Relaxed structures: WMnFeAl

Films of WMnFeAl with (110) faces were cut to different thicknesses. Each has the bulk's composition, and bare surfaces. The in-plane lattice was held at the bulk's, and all atoms relaxed.

The (110) surface of WMnFeAl (F-43m), 4.1 Å film, spin-polarized, relaxed in PBEsol:
8
Lattice="5.7992 0 0 0 4.1007 0 0 0 15.0504" pbc="T T F"
Al 0.036 2.05 6.258
Mn 4.331 0 6.54
W 2.858 2.05 6.61
Fe 1.474 0 6.65
W 5.758 0 8.44
Fe 4.374 2.05 8.4
Mn 1.432 2.05 8.51
Al 2.935 0 8.792

The (110) surface of WMnFeAl (F-43m), 4.1 Å film, spin-polarized, relaxed in r2SCAN (doubtful):
8
Lattice="5.817 0 0 0 4.1133 0 0 0 15.0504" pbc="T T F"
Al 0.077 2.057 6.292
Mn 4.356 0 6.419
W 2.829 2.057 6.53
Fe 1.463 0 6.659
Fe 4.372 2.057 8.392
W 5.738 0 8.521
Mn 1.448 2.057 8.631
Al 2.985 0 8.758

The (110) surface of WMnFeAl (F-43m), 6.2 Å film, spin-polarized, relaxed in PBEsol:
12
Lattice="5.7992 0 0 0 4.1007 0 0 0 17.1007" pbc="T T F"
Al 0.041 2.05 6.291
Mn 4.336 0 6.476
Fe 1.472 0 6.633
W 2.845 2.05 6.556
Al 2.916 0 8.55
W 5.793 0 8.55
Mn 1.452 2.05 8.55
Fe 4.347 2.05 8.55
Fe 1.472 0 10.468
W 2.845 2.05 10.545
Mn 4.336 0 10.625
Al 0.041 2.05 10.81

The (110) surface of WMnFeAl (F-43m), 8.2 Å film, spin-polarized, relaxed in PBEsol:
16
Lattice="5.7992 0 0 0 4.1007 0 0 0 19.1511" pbc="T T F"
Al 0.027 2.05 6.314
Mn 4.305 0 6.474
W 2.849 2.05 6.541
Fe 1.491 0 6.621
W 0.006 0 8.524
Mn 1.458 2.05 8.525
Fe 4.347 2.05 8.517
Al 2.913 0 8.587
Fe 1.448 0 10.634
Mn 4.358 0 10.626
Al 0.013 2.05 10.564
W 2.906 2.05 10.627
Fe 4.391 2.05 12.53
W 5.749 0 12.61
Mn 1.406 2.05 12.678
Al 2.927 0 12.837

The (110) surface of WMnFeAl (F-43m), 8.2 Å film, spin-polarized, relaxed in r2SCAN (doubtful):
16
Lattice="5.817 0 0 0 4.1133 0 0 0 19.1511" pbc="T T F"
Mn 4.313 0 6.132
Al 0.012 2.057 6.418
Fe 1.5 0 6.469
W 2.834 2.057 6.582
W 0.015 0 8.501
Al 2.946 0 8.541
Mn 1.467 2.057 8.541
Fe 4.363 2.057 8.556
Fe 1.454 0 10.595
Mn 4.376 0 10.61
Al 0.038 2.057 10.61
W 2.924 2.057 10.65
W 5.743 0 12.569
Al 2.92 0 12.733
Fe 4.409 2.057 12.682
Mn 1.405 2.057 13.019

The (110) surface of WMnFeAl (F-43m), 10.3 Å film, spin-polarized, relaxed in PBEsol:
20
Lattice="5.7992 0 0 0 4.1007 0 0 0 21.2014" pbc="T T F"
Al 0.03 2.05 6.315
Mn 4.309 0 6.476
W 2.848 2.05 6.545
Fe 1.491 0 6.624
W 0.001 0 8.524
Mn 1.455 2.05 8.536
Fe 4.354 2.05 8.517
Al 2.912 0 8.588
Fe 1.436 0 10.601
Mn 4.355 0 10.601
W 2.907 2.05 10.601
Al 5.796 2.05 10.601
Al 2.912 0 12.614
W 0.001 0 12.677
Mn 1.455 2.05 12.666
Fe 4.354 2.05 12.684
Fe 1.491 0 14.577
Mn 4.309 0 14.726
W 2.848 2.05 14.657
Al 0.03 2.05 14.886
